Relaxed structures: Lu

Biaxial strain was applied to pure Lu in the (0001) plane. Positive strain is tensile. The atoms and the rest of the lattice relaxed, so that the only stress is the imposed one.

Lu (P63/mmc), +1% biaxial strain in the (0001) plane, relaxed in PBEsol (our DFT code):
{"group": "P6_3/mmc", "cell": {"a": 3.48, "c": 5.328}, "sites": [["Lu", "2c", "1/3", "2/3", 0.25]]}

Lu (P63/mmc), +1% biaxial strain in the (0001) plane, relaxed in r2SCAN (our DFT code):
{"group": "P6_3/mmc", "cell": {"a": 3.54, "c": 5.426}, "sites": [["Lu", "2c", "1/3", "2/3", 0.25]]}

Lu (P63/mmc), +1% biaxial strain in the (0001) plane, relaxed in PBE (SIESTA):
{"group": "P6_3/mmc", "cell": {"a": 3.533, "c": 5.452}, "sites": [["Lu", "2c", "1/3", "2/3", 0.25]]}

Lu (P63/mmc), +2% biaxial strain in the (0001) plane, relaxed in PBEsol (our DFT code):
{"group": "P6_3/mmc", "cell": {"a": 3.515, "c": 5.304}, "sites": [["Lu", "2c", "1/3", "2/3", 0.25]]}

Lu (P63/mmc), +2% biaxial strain in the (0001) plane, relaxed in r2SCAN (our DFT code):
{"group": "P6_3/mmc", "cell": {"a": 3.575, "c": 5.403}, "sites": [["Lu", "2c", "1/3", "2/3", 0.25]]}

Lu (P63/mmc), +2% biaxial strain in the (0001) plane, relaxed in PBE (SIESTA):
{"group": "P6_3/mmc", "cell": {"a": 3.568, "c": 5.428}, "sites": [["Lu", "2c", "1/3", "2/3", 0.25]]}

Lu (P63/mmc), +3% biaxial strain in the (0001) plane, relaxed in PBEsol (our DFT code):
{"group": "P6_3/mmc", "cell": {"a": 3.549, "c": 5.281}, "sites": [["Lu", "2c", "1/3", "2/3", 0.25]]}

Lu (P63/mmc), +3% biaxial strain in the (0001) plane, relaxed in PBE (VASP):
{"group": "P6_3/mmc", "cell": {"a": 3.616, "c": 5.394}, "sites": [["Lu", "2c", "1/3", "2/3", 0.25]]}

Lu (P63/mmc), +3% biaxial strain in the (0001) plane, relaxed in r2SCAN (our DFT code):
{"group": "P6_3/mmc", "cell": {"a": 3.61, "c": 5.382}, "sites": [["Lu", "2c", "1/3", "2/3", 0.25]]}

Lu (P63/mmc), +3% biaxial strain in the (0001) plane, other dimensions held, relaxed in PBEsol (our DFT code):
{"group": "P6_3/mmc", "cell": {"a": 3.549, "c": 5.353}, "sites": [["Lu", "2c", "1/3", "2/3", 0.25]]}

Lu (P63/mmc), +3% biaxial strain in the (0001) plane, other dimensions held, relaxed in r2SCAN (our DFT code):
{"group": "P6_3/mmc", "cell": {"a": 3.61, "c": 5.449}, "sites": [["Lu", "2c", "1/3", "2/3", 0.25]]}

Lu (P63/mmc), +3% biaxial strain in the (0001) plane, other dimensions held, relaxed in PBE (SIESTA):
{"group": "P6_3/mmc", "cell": {"a": 3.603, "c": 5.478}, "sites": [["Lu", "2c", "1/3", "2/3", 0.25]]}
